Relaxed structures: GdAlO3

The amount of Cd in GdAlO3 was varied, by putting it in place of one Al atom in cells of 40 and 20 atoms. In each cell the atoms and the lattice relaxed.

Cd substituting for Al in GdAlO3 (Pnma), 12.5% Cd, spin-polarized, relaxed in PBEsol:
{"group": "P-1", "cell": {"a": 7.551, "b": 7.597, "c": 9.156, "alpha": 113.56, "beta": 113.49, "gamma": 91.83}, "sites": [["Al", "1c", 0, 0.5, 0], ["Al", "1d", 0.5, 0, 0], ["Al", "1e", 0.5, 0.5, 0], ["Al", "2i", 0.2485, 0.7512, 0.501], ["Al", "2i", 0.2539, 0.252, 0.5055], ["Cd", "1a", 0, 0, 0], ["Gd", "2i", 0.1464, 0.5884, 0.7475], ["Gd", "2i", 0.1625, 0.1119, 0.7511], ["Gd", "2i", 0.3441, 0.4054, 0.2555], ["Gd", "2i", 0.3572, 0.9069, 0.2515], ["O", "2i", 0.0224, 0.7001, 0.9442], ["O", "2i", 0.0244, 0.2359, 0.5495], ["O", "2i", 0.1018, 0.0651, 0.2737], ["O", "2i", 0.1786, 0.663, 0.2537], ["O", "2i", 0.1893, 0.4787, 0.4584], ["O", "2i", 0.2336, 0.4315, 0.9613], ["O", "2i", 0.3036, 0.083, 0.063], ["O", "2i", 0.3129, 0.8464, 0.7489], ["O", "2i", 0.3163, 0.0236, 0.5515], ["O", "2i", 0.4052, 0.4227, 0.7506], ["O", "2i", 0.4721, 0.7689, 0.0406], ["O", "2i", 0.4801, 0.271, 0.4591]]}

Cd substituting for Al in GdAlO3 (Pnma), 25% Cd, spin-polarized, relaxed in PBEsol:
20
Lattice="0.0327 -0.0144 5.2834 5.5451 -0.0006 0.0345 -0.0014 7.619 -0.0211" pbc="T T T"
Cd 0 0 0
Al -0.001 3.809 -0.011
Gd 3.114 1.942 0.081
O 0.195 5.533 0.54
O 1.866 0.376 1.111
O 1.65 3.409 1.096
O 4.403 3.434 1.58
O 4.422 0.401 1.815
O 2.947 5.662 2.142
Gd 0.38 1.945 2.548
Al 2.788 3.802 2.648
Al 2.789 -0.008 2.659
Gd 5.197 5.658 2.749
O 2.629 1.942 3.155
O 1.154 7.203 3.482
O 1.174 4.17 3.717
O 3.927 4.194 4.201
O 3.711 7.228 4.186
O 5.381 2.071 4.757
Gd 2.462 5.662 5.216
